PbMnSe3 (I4/m)

This crystal was modelled from CaMnO3 (I4/mcm; itself made from SrTiO3 by substitution) by replacing O by Se, then replacing Ca by Pb.

The geometry is from PBE (GPAW, 550 eV cutoff) under symmetry constraints.

Computing times, on virtual CPUs of a shared server
Method | k-points | One run
PBE (GPAW) | 6×6×6 | 3 min on 8 CPUs
LAK (VASP) | 6×6×6 | not given
One run is the wall time to compute the 10-atom cell from scratch, at fixed geometry with those k-points, plus any analysis of its bands, orbitals and charges, which differs between methods.

A machine-learned potential finds that this structure, once disturbed, distorts and gains at least 17 meV per atom. The density of states is a broadened average over interpolated bands, and can be 20% or more from the value at the Fermi level itself. The formation energy's elemental references include antiferromagnetic fcc Mn. Bulk PbMnSe3 was computed with one antiparallel order, which can lower its symmetry. At its relaxed geometry under PBE, the parallel order ends within 15 meV per magnetic atom, so the true order is left open.

data_PbMnSe3
_symmetry_space_group_name_H-M 'I4/m'
_symmetry_Int_Tables_number 87
_cell_length_a 6.347
_cell_length_b 6.347
_cell_length_c 11.739
_cell_angle_alpha 90
_cell_angle_beta 90
_cell_angle_gamma 90
loop_
_atom_site_label
_atom_site_fract_x
_atom_site_fract_y
_atom_site_fract_z
Se1 0.1491 0.3461 0
Se2 0 0 0.276
Pb1 0 0.5 0.25
Mn1 0 0 0
Mn2 0 0 0.5

The machine-learned potential SevenNet-l3i5 relaxes the crystal into a higher symmetry, or very nearly so.

Method | Formation energy (eV/atom) | Spin moment per atom (μB) | Volume per atom (Å³) | Density of states at E_F (states/eV per atom)
PBE | −0.321 | 0.07 | 23.65 | 0.28

It has no band gap in PBE, and the states at the Fermi level are mainly Mn d and Se p.